Relaxed structures: SiO2

The crystal structure of SiO2 was changed from P41212 to P6222, P3221, Fd-3m or anatase. The composition was held, and the atoms and the lattice relaxed within each structure's symmetry.

SiO2 (Fd-3m), unstable to distortion according to a learned potential, relaxed in PBEsol (VASP):
{"group": "Fd-3m", "origin": 2, "cell": {"a": 7.437}, "sites": [["O", "16c", 0, 0, 0], ["Si", "8a", 0.125, 0.125, 0.125]]}
